Relaxed structures: Ni3AgIn6

Biaxial strain was applied to Ni3AgIn6 in the (11-20) plane. Positive strain is tensile. The atoms and the rest of the lattice relaxed, so that the only stress is the imposed one.

Ni3AgIn6 (P3m1), relaxed in PBEsol (VASP):
{"group": "P3m1", "cell": {"a": 4.436, "c": 10.759}, "sites": [["Ag", "1a", 0, 0, 0.924], ["In", "1a", 0, 0, 0.1861], ["In", "1a", 0, 0, 0.664], ["In", "1b", "1/3", "2/3", 0.0295], ["In", "1b", "1/3", "2/3", 0.4959], ["In", "1c", "2/3", "1/3", 0.3239], ["In", "1c", "2/3", "1/3", 0.8128], ["Ni", "1a", 0, 0, 0.4268], ["Ni", "1c", "2/3", "1/3", 0.0706], ["Ni", "1c", "2/3", "1/3", 0.5663]]}

Ni3AgIn6 (P3m1), -1.2% biaxial strain in the (11-20) plane, relaxed in PBEsol (VASP):
{"group": "Cm", "cell": {"a": 7.592, "b": 4.483, "c": 10.63, "beta": 90.0}, "sites": [["Ag", "2a", 0.4994, 0.5, 0.9243], ["In", "2a", 0.0006, 0, 0.6646], ["In", "2a", 0.0019, 0, 0.1861], ["In", "2a", 0.1634, 0.5, 0.8131], ["In", "2a", 0.1649, 0.5, 0.3232], ["In", "2a", 0.3327, 0, 0.4959], ["In", "2a", 0.3351, 0, 0.0293], ["Ni", "2a", 0.1675, 0.5, 0.5664], ["Ni", "2a", 0.1702, 0.5, 0.07], ["Ni", "2a", 0.4976, 0.5, 0.427]]}

Ni3AgIn6 (P3m1), -2.4% biaxial strain in the (11-20) plane, relaxed in PBEsol (VASP):
{"group": "Cm", "cell": {"a": 7.5, "b": 4.535, "c": 10.501, "beta": 90.0}, "sites": [["Ag", "2a", 0.4991, 0.5, 0.9246], ["In", "2a", 0.0015, 0, 0.6653], ["In", "2a", 0.004, 0, 0.1863], ["In", "2a", 0.16, 0.5, 0.8133], ["In", "2a", 0.1628, 0.5, 0.3223], ["In", "2a", 0.332, 0, 0.496], ["In", "2a", 0.337, 0, 0.0292], ["Ni", "2a", 0.1684, 0.5, 0.5663], ["Ni", "2a", 0.1736, 0.5, 0.0694], ["Ni", "2a", 0.495, 0.5, 0.4272]]}

Ni3AgIn6 (P3m1), -3.6% biaxial strain in the (11-20) plane, relaxed in PBEsol (VASP):
{"group": "Cm", "cell": {"a": 7.407, "b": 4.591, "c": 10.371, "beta": 90.0}, "sites": [["Ag", "2a", 0.4988, 0.5, 0.9249], ["In", "2a", 0.0025, 0, 0.666], ["In", "2a", 0.0064, 0, 0.1866], ["In", "2a", 0.1564, 0.5, 0.8133], ["In", "2a", 0.1606, 0.5, 0.3214], ["In", "2a", 0.3313, 0, 0.496], ["In", "2a", 0.3389, 0, 0.0291], ["Ni", "2a", 0.1692, 0.5, 0.5661], ["Ni", "2a", 0.1768, 0.5, 0.069], ["Ni", "2a", 0.4924, 0.5, 0.4275]]}

Ni3AgIn6 (P3m1), -3.6% biaxial strain in the (11-20) plane, other dimensions held, relaxed in PBEsol (VASP):
{"group": "Cm", "cell": {"a": 7.407, "b": 4.436, "c": 10.371, "beta": 90.0}, "sites": [["Ag", "2a", 0.4992, 0.5, 0.9243], ["In", "2a", 0.0016, 0, 0.6657], ["In", "2a", 0.0035, 0, 0.1861], ["In", "2a", 0.1611, 0.5, 0.8133], ["In", "2a", 0.1633, 0.5, 0.3222], ["In", "2a", 0.3323, 0, 0.4959], ["In", "2a", 0.3362, 0, 0.029], ["Ni", "2a", 0.1681, 0.5, 0.5668], ["Ni", "2a", 0.1721, 0.5, 0.0699], ["Ni", "2a", 0.496, 0.5, 0.4269]]}
